Relaxed structures: Ag3CoAl4

In Ag3CoAl4, every Co atom was replaced by Ti, Ni or Cu. Each began in the structure of Ag3CoAl4, and the atoms and the lattice relaxed within its symmetry.

Ag3CoAl4 (P4/mmm), spin-polarized, relaxed in r2SCAN (our DFT code):
{"group": "P4/mmm", "cell": {"a": 2.928, "c": 14.022}, "sites": [["Ag", "1b", 0, 0, 0.5], ["Ag", "2g", 0, 0, 0.2292], ["Al", "2h", 0.5, 0.5, 0.0956], ["Al", "2h", 0.5, 0.5, 0.364], ["Co", "1a", 0, 0, 0]]}

Ag3CoAl4 (P4/mmm), spin-polarized, relaxed in PBEsol (our DFT code):
{"group": "P4/mmm", "cell": {"a": 2.904, "c": 14.04}, "sites": [["Ag", "1b", 0, 0, 0.5], ["Ag", "2g", 0, 0, 0.2312], ["Al", "2h", 0.5, 0.5, 0.0965], ["Al", "2h", 0.5, 0.5, 0.365], ["Co", "1a", 0, 0, 0]]}

Ag3CoAl4 (P4/mmm), spin-polarized, relaxed in r2SCAN+rVV10 (our DFT code):
{"group": "P4/mmm", "cell": {"a": 2.922, "c": 13.949}, "sites": [["Ag", "1b", 0, 0, 0.5], ["Ag", "2g", 0, 0, 0.2295], ["Al", "2h", 0.5, 0.5, 0.096], ["Al", "2h", 0.5, 0.5, 0.3641], ["Co", "1a", 0, 0, 0]]}

Ag3CoAl4 (P4/mmm), spin-polarized, relaxed in TM (VASP):
{"group": "P4/mmm", "cell": {"a": 2.901, "c": 14.084}, "sites": [["Ag", "1b", 0, 0, 0.5], ["Ag", "2g", 0, 0, 0.2298], ["Al", "2h", 0.5, 0.5, 0.096], ["Al", "2h", 0.5, 0.5, 0.3644], ["Co", "1a", 0, 0, 0]]}

Ag3CoAl4 (P4/mmm), spin-polarized, relaxed in HSE06 (our DFT code):
{"group": "P4/mmm", "cell": {"a": 2.947, "c": 14.067}, "sites": [["Ag", "1b", 0, 0, 0.5], ["Ag", "2g", 0, 0, 0.2271], ["Al", "2h", 0.5, 0.5, 0.0943], ["Al", "2h", 0.5, 0.5, 0.3624], ["Co", "1a", 0, 0, 0]]}

Ag3TiAl4 (P4/mmm), relaxed in PBEsol (our DFT code):
{"group": "P4/mmm", "cell": {"a": 2.881, "c": 15.408}, "sites": [["Ag", "1b", 0, 0, 0.5], ["Ag", "2g", 0, 0, 0.2494], ["Al", "2h", 0.5, 0.5, 0.1232], ["Al", "2h", 0.5, 0.5, 0.3747], ["Ti", "1a", 0, 0, 0]]}

Ag3TiAl4 (P4/mmm), relaxed in r2SCAN+rVV10 (our DFT code):
{"group": "P4/mmm", "cell": {"a": 2.876, "c": 15.575}, "sites": [["Ag", "1b", 0, 0, 0.5], ["Ag", "2g", 0, 0, 0.2495], ["Al", "2h", 0.5, 0.5, 0.1234], ["Al", "2h", 0.5, 0.5, 0.3747], ["Ti", "1a", 0, 0, 0]]}

Ag3TiAl4 (P4/mmm), relaxed in TM (VASP):
{"group": "P4/mmm", "cell": {"a": 2.863, "c": 15.64}, "sites": [["Ag", "1b", 0, 0, 0.5], ["Ag", "2g", 0, 0, 0.2489], ["Al", "2h", 0.5, 0.5, 0.1233], ["Al", "2h", 0.5, 0.5, 0.3744], ["Ti", "1a", 0, 0, 0]]}

Ag3TiAl4 (P4/mmm), relaxed in HSE06 (our DFT code):
{"group": "P4/mmm", "cell": {"a": 2.895, "c": 15.73}, "sites": [["Ag", "1b", 0, 0, 0.5], ["Ag", "2g", 0, 0, 0.2468], ["Al", "2h", 0.5, 0.5, 0.1208], ["Al", "2h", 0.5, 0.5, 0.3733], ["Ti", "1a", 0, 0, 0]]}

Ag3NiAl4 (P4/mmm), relaxed in PBEsol (our DFT code):
{"group": "P4/mmm", "cell": {"a": 2.911, "c": 14.104}, "sites": [["Ag", "1b", 0, 0, 0.5], ["Ag", "2g", 0, 0, 0.2305], ["Al", "2h", 0.5, 0.5, 0.0979], ["Al", "2h", 0.5, 0.5, 0.3648], ["Ni", "1a", 0, 0, 0]]}

Ag3NiAl4 (P4/mmm), relaxed in r2SCAN+rVV10 (our DFT code):
{"group": "P4/mmm", "cell": {"a": 2.902, "c": 14.244}, "sites": [["Ag", "1b", 0, 0, 0.5], ["Ag", "2g", 0, 0, 0.23], ["Al", "2h", 0.5, 0.5, 0.0969], ["Al", "2h", 0.5, 0.5, 0.3644], ["Ni", "1a", 0, 0, 0]]}

Ag3NiAl4 (P4/mmm), relaxed in TM (VASP):
{"group": "P4/mmm", "cell": {"a": 2.892, "c": 14.293}, "sites": [["Ag", "1b", 0, 0, 0.5], ["Ag", "2g", 0, 0, 0.2295], ["Al", "2h", 0.5, 0.5, 0.0972], ["Al", "2h", 0.5, 0.5, 0.3643], ["Ni", "1a", 0, 0, 0]]}

Ag3NiAl4 (P4/mmm), relaxed in HSE06 (our DFT code):
{"group": "P4/mmm", "cell": {"a": 2.915, "c": 14.483}, "sites": [["Ag", "1b", 0, 0, 0.5], ["Ag", "2g", 0, 0, 0.2277], ["Al", "2h", 0.5, 0.5, 0.0948], ["Al", "2h", 0.5, 0.5, 0.3629], ["Ni", "1a", 0, 0, 0]]}

Ag3CuAl4 (P4/mmm), relaxed in r2SCAN (our DFT code):
{"group": "P4/mmm", "cell": {"a": 2.835, "c": 15.585}, "sites": [["Ag", "1b", 0, 0, 0.5], ["Ag", "2g", 0, 0, 0.2384], ["Al", "2h", 0.5, 0.5, 0.1055], ["Al", "2h", 0.5, 0.5, 0.3693], ["Cu", "1a", 0, 0, 0]]}

Ag3CuAl4 (P4/mmm), relaxed in PBEsol (our DFT code):
{"group": "P4/mmm", "cell": {"a": 2.851, "c": 15.203}, "sites": [["Ag", "1b", 0, 0, 0.5], ["Ag", "2g", 0, 0, 0.2395], ["Al", "2h", 0.5, 0.5, 0.1073], ["Al", "2h", 0.5, 0.5, 0.3698], ["Cu", "1a", 0, 0, 0]]}

Ag3CuAl4 (P4/mmm), relaxed in r2SCAN+rVV10 (our DFT code):
{"group": "P4/mmm", "cell": {"a": 2.827, "c": 15.527}, "sites": [["Ag", "1b", 0, 0, 0.5], ["Ag", "2g", 0, 0, 0.2385], ["Al", "2h", 0.5, 0.5, 0.1058], ["Al", "2h", 0.5, 0.5, 0.3693], ["Cu", "1a", 0, 0, 0]]}

Ag3CuAl4 (P4/mmm), relaxed in TM (VASP):
{"group": "P4/mmm", "cell": {"a": 2.821, "c": 15.485}, "sites": [["Ag", "1b", 0, 0, 0.5], ["Ag", "2g", 0, 0, 0.2385], ["Al", "2h", 0.5, 0.5, 0.1062], ["Al", "2h", 0.5, 0.5, 0.3694], ["Cu", "1a", 0, 0, 0]]}

Ag3CuAl4 (P4/mmm), relaxed in HSE06 (our DFT code):
{"group": "P4/mmm", "cell": {"a": 2.896, "c": 15.248}, "sites": [["Ag", "1b", 0, 0, 0.5], ["Ag", "2g", 0, 0, 0.2351], ["Al", "2h", 0.5, 0.5, 0.1036], ["Al", "2h", 0.5, 0.5, 0.3666], ["Cu", "1a", 0, 0, 0]]}

Ag3TiAl4 (P4/mmm), held on the lattice of Ag3CoAl4, relaxed in r2SCAN (our DFT code):
{"group": "P4/mmm", "cell": {"a": 2.927, "c": 14.021}, "sites": [["Ag", "1b", 0, 0, 0.5], ["Ag", "2g", 0, 0, 0.2515], ["Al", "2h", 0.5, 0.5, 0.1253], ["Al", "2h", 0.5, 0.5, 0.3754], ["Ti", "1a", 0, 0, 0]]}

Ag3TiAl4 (P4/mmm), held on the lattice of Ag3CoAl4, relaxed in PBEsol (our DFT code):
{"group": "P4/mmm", "cell": {"a": 2.904, "c": 14.04}, "sites": [["Ag", "1b", 0, 0, 0.5], ["Ag", "2g", 0, 0, 0.2507], ["Al", "2h", 0.5, 0.5, 0.1245], ["Al", "2h", 0.5, 0.5, 0.375], ["Ti", "1a", 0, 0, 0]]}

Ag3TiAl4 (P4/mmm), held on the lattice of Ag3CoAl4, relaxed in r2SCAN+rVV10 (our DFT code):
{"group": "P4/mmm", "cell": {"a": 2.922, "c": 13.948}, "sites": [["Ag", "1b", 0, 0, 0.5], ["Ag", "2g", 0, 0, 0.2518], ["Al", "2h", 0.5, 0.5, 0.1256], ["Al", "2h", 0.5, 0.5, 0.3755], ["Ti", "1a", 0, 0, 0]]}

Ag3TiAl4 (P4/mmm), held on the lattice of Ag3CoAl4, relaxed in TM (VASP):
{"group": "P4/mmm", "cell": {"a": 2.901, "c": 14.086}, "sites": [["Ag", "1b", 0, 0, 0.5], ["Ag", "2g", 0, 0, 0.2512], ["Al", "2h", 0.5, 0.5, 0.1251], ["Al", "2h", 0.5, 0.5, 0.3753], ["Ti", "1a", 0, 0, 0]]}

Ag3TiAl4 (P4/mmm), held on the lattice of Ag3CoAl4, relaxed in HSE06 (our DFT code):
{"group": "P4/mmm", "cell": {"a": 2.948, "c": 14.066}, "sites": [["Ag", "1b", 0, 0, 0.5], ["Ag", "2g", 0, 0, 0.2522], ["Al", "2h", 0.5, 0.5, 0.1244], ["Al", "2h", 0.5, 0.5, 0.3766], ["Ti", "1a", 0, 0, 0]]}
